Computed properties of Y2Fe2Ga (Immm)

This crystal was derived from Y2Ru2Ga (Immm) by replacing Ru by Fe.

Method
The geometry is from r2SCAN (500 eV cutoff) under symmetry constraints. Values from the hybrid HSE06 and PBEsol follow a separate relaxation.

Computing times, on virtual CPUs of a shared AMD EPYC server
Method | k-points | One run
r2SCAN | 11×11×11 | 3 min on 1 CPU
PBEsol | 11×11×11 | 90 s on 1 CPU
r2SCAN (second run) | 11×11×11 | 69 s on 2 CPUs
HSE06 | 9×9×9 | 70 s on 16 CPUs
PBEsol+DMFT (w2dynamics) | 8×8×8 | not given
One run is the wall time to compute the 5-atom cell from scratch, at fixed geometry with those k-points, plus any analysis of its bands, orbitals and charges, which differs between methods. DMFT's k-points and times are for primitive cells, which can have fewer atoms, and one run covers its bands and all the iterations of its loop.

r2SCAN tends to overstate a metal's moments. HSE06 tends to make a metal's bands too wide and its moments too large, so a GGA is often nearer to measurement. The density of states is a broadened average over interpolated bands, and can be 20% or more from the value at the Fermi level itself. Bulk Y2Fe2Ga was computed with parallel spins. At its relaxed geometry under PBEsol, the lower of two antiparallel starts ends within 15 meV per magnetic atom, so the true order is left open. That test may not hold for r2SCAN, which finds much larger moments.

Structure
data_Y2Fe2Ga
_symmetry_space_group_name_H-M 'Immm'
_symmetry_Int_Tables_number 71
_cell_length_a 4.183
_cell_length_b 5.338
_cell_length_c 8.83
_cell_angle_alpha 90
_cell_angle_beta 90
_cell_angle_gamma 90
loop_
_atom_site_label
_atom_site_fract_x
_atom_site_fract_y
_atom_site_fract_z
Ga1 0.5 0 0
Y1 0 0 0.2992
Fe1 0 0.2722 0

Stability
At 0 K, r2SCAN finds no imaginary vibration at the zone centre.

Properties
Property | Method and value
Formation energy (eV/atom) | r2SCAN gives −0.146, PBEsol gives −0.231
Spin moment per atom (μB) | r2SCAN gives 0.70, HSE06 gives 0.96, PBEsol gives 0.37
Volume per atom (Å³) | r2SCAN gives 19.72, PBEsol gives 17.92
Bulk modulus (GPa) | PBEsol gives 96
Density of states at E_F (states/eV per atom) | r2SCAN gives 0.79, HSE06 gives 0.38, PBEsol gives 0.91

It has no band gap in r2SCAN, and the states at the Fermi level are mainly Fe d and Y d. It has none in HSE06 either. Dynamical mean-field theory (PBEsol+DMFT in w2dynamics; U = 6.6 eV and J = 0.82 eV on Fe d) describes the paramagnet at 600 K. Such results depend on U and J. The paramagnet is a metal whose quasiparticles are damped, so its mass enhancement is rough. It has a mass enhancement of 2.6 and unscreened d moments of up to 1.3 μB.